Relaxed structures: ZnAl3C3

Films of ZnAl3C3 with (11-20) faces were cut to different thicknesses. Each has the bulk's composition, and bare surfaces. The in-plane lattice was held at the bulk's, and all atoms relaxed.

The (11-20) surface of ZnAl3C3 (R3m), 5.1 Å film, relaxed in PBEsol:
21
Lattice="8.4777 0.0002 0 -1.3471 5.6959 0 0 0 16.3793" pbc="T T F"
C 2.641 1.632 6.424
C 4.57 4.014 6.399
Al 4.549 2.049 6.53
Al 2.625 3.578 6.554
Zn 0.737 1.584 6.753
Al 6.411 4.236 6.814
C 7.769 2.884 7.383
Al 3.125 0.772 8.19
C 5.142 1.141 8.19
Al 7 1.294 8.19
C 2.078 4.512 8.19
Zn 0.184 4.556 8.19
Al 4.051 4.885 8.19
C 6.945 5.595 8.19
C 7.769 2.884 8.996
Zn 0.737 1.584 9.626
Al 6.411 4.236 9.565
Al 4.549 2.049 9.85
Al 2.625 3.578 9.826
C 2.641 1.632 9.955
C 4.57 4.014 9.98

The (11-20) surface of ZnAl3C3 (R3m), 6.8 Å film, relaxed in PBEsol:
28
Lattice="8.4777 0.0002 0 -1.3471 5.6959 0 0 0 18.069" pbc="T T F"
Zn 0.782 1.819 6.239
C 2.678 1.681 6.378
Al 4.596 2.078 6.5
C 4.565 4.041 6.495
C 7.669 2.806 6.646
Al 2.656 3.649 6.58
Al 6.443 4.303 6.746
Al 3.018 0.75 8.12
C 5.211 1.166 8.107
Al 7.162 1.543 8.107
C 1.954 4.5 8.186
Al 4.116 4.928 8.249
C 6.963 5.544 8.235
Zn 0.048 3.947 8.355
Zn 0.721 1.099 9.714
Al 4.79 2.08 9.82
C 7.637 2.696 9.834
C 2.628 1.652 9.883
Al 2.345 3.598 9.949
C 4.538 4.014 9.962
Al 6.489 4.391 9.962
Al 7.116 1.455 11.323
C 6.996 5.654 11.423
Al 3.33 0.801 11.489
C 5.238 1.193 11.574
Al 3.923 4.926 11.569
C 2.005 4.529 11.691
Zn 0.109 4.667 11.83

The (11-20) surface of ZnAl3C3 (R3m), 8.4 Å film, relaxed in PBEsol:
35
Lattice="8.4777 0.0002 0 -1.3471 5.6959 0 0 0 19.7587" pbc="T T F"
C 2.66 1.685 6.444
C 4.569 4.044 6.444
Al 2.634 3.633 6.53
Al 4.592 2.088 6.559
Zn 0.734 1.531 6.681
C 7.72 2.847 6.849
Al 6.434 4.321 6.804
Al 3.055 0.745 8.161
C 5.204 1.183 8.174
C 1.998 4.505 8.153
Al 4.085 4.942 8.184
C 6.999 5.646 8.218
Al 7.112 1.582 8.262
Zn 0.093 4.076 8.34
Zn 0.73 1.117 9.879
C 2.638 1.629 9.879
Al 4.686 2.085 9.879
C 7.699 2.831 9.879
Al 2.473 3.59 9.879
C 4.547 4.048 9.879
Al 6.44 4.506 9.879
Zn 0.093 4.076 11.419
Al 7.112 1.582 11.497
C 6.999 5.646 11.541
Al 3.055 0.745 11.598
C 5.204 1.183 11.585
C 1.998 4.505 11.605
Al 4.085 4.942 11.575
C 7.72 2.847 12.91
Al 6.434 4.321 12.954
Zn 0.734 1.531 13.077
Al 4.592 2.088 13.199
Al 2.634 3.633 13.228
C 2.66 1.685 13.314
C 4.569 4.044 13.315
